Relaxed structures: SnGe

Shear strain was applied to SnGe between [010] and [100]. The strain is the decrease of the right angle between them, in hundredths of a radian. Only the atoms relaxed in the strained cells.

SnGe (Fmmm), relaxed in PBE:
{"group": "Fmmm", "cell": {"a": 5.485, "b": 6.105, "c": 11.532}, "sites": [["Ge", "8h", 0, 0.2127, 0], ["Sn", "8i", 0, 0, 0.3041]]}

SnGe (Fmmm), +0.75% shear strain between [010] and [100], relaxed in PBE:
{"group": "C2/m", "cell": {"a": 5.486, "b": 11.531, "c": 4.088, "beta": 131.7}, "sites": [["Ge", "4i", 0.2122, 0, 0.4256], ["Sn", "4g", 0, 0.3041, 0]]}

SnGe (Fmmm), +1.5% shear strain between [010] and [100], relaxed in PBE:
{"group": "C2/m", "cell": {"a": 5.486, "b": 11.531, "c": 4.073, "beta": 131.47}, "sites": [["Ge", "4i", 0.2115, 0, 0.4256], ["Sn", "4g", 0, 0.3041, 0]]}

SnGe (Fmmm), +2.25% shear strain between [010] and [100], relaxed in PBE:
{"group": "C2/m", "cell": {"a": 5.486, "b": 11.531, "c": 4.058, "beta": 131.23}, "sites": [["Ge", "4i", 0.2108, 0, 0.4255], ["Sn", "4g", 0, 0.3042, 0]]}
